Relaxed structures: Mo7Ag

Biaxial strain was applied to Mo7Ag in the (001) plane. Positive strain is tensile. Indices refer to the conventional cell of the ordered crystal (C2/m). On the cubic axes of the simpler crystal in which Mo and Ag aren't told apart, (001) is of the type {211}. The atoms and the rest of the lattice relaxed, so that the only stress is the imposed one.

Mo7Ag (C2/m), -1% biaxial strain in the (001) plane, relaxed in PBEsol (GPAW):
{"group": "C2/m", "cell": {"a": 5.375, "b": 8.761, "c": 5.482, "beta": 108.47}, "sites": [["Ag", "2c", 0, 0, 0.5], ["Mo", "2a", 0, 0, 0], ["Mo", "2b", 0, 0.5, 0], ["Mo", "2d", 0, 0.5, 0.5], ["Mo", "8j", 0.239, 0.2429, 0.2489]]}

Mo7Ag (C2/m), +1% biaxial strain in the (001) plane, relaxed in PBEsol (GPAW):
{"group": "C2/m", "cell": {"a": 5.483, "b": 8.938, "c": 5.421, "beta": 109.74}, "sites": [["Ag", "2c", 0, 0, 0.5], ["Mo", "2a", 0, 0, 0], ["Mo", "2b", 0, 0.5, 0], ["Mo", "2d", 0, 0.5, 0.5], ["Mo", "8j", 0.2415, 0.2425, 0.2484]]}

Mo7Ag (C2/m), +2% biaxial strain in the (001) plane, relaxed in PBEsol (GPAW):
{"group": "C2/m", "cell": {"a": 5.538, "b": 9.027, "c": 5.394, "beta": 110.35}, "sites": [["Ag", "2c", 0, 0, 0.5], ["Mo", "2a", 0, 0, 0], ["Mo", "2b", 0, 0.5, 0], ["Mo", "2d", 0, 0.5, 0.5], ["Mo", "8j", 0.2427, 0.2424, 0.2479]]}

Mo7Ag (C2/m), +2% biaxial strain in the (001) plane, other dimensions held, relaxed in PBEsol (GPAW):
{"group": "C2/m", "cell": {"a": 5.538, "b": 9.027, "c": 5.462, "beta": 109.47}, "sites": [["Ag", "2c", 0, 0, 0.5], ["Mo", "2a", 0, 0, 0], ["Mo", "2b", 0, 0.5, 0], ["Mo", "2d", 0, 0.5, 0.5], ["Mo", "8j", 0.2413, 0.2423, 0.248]]}
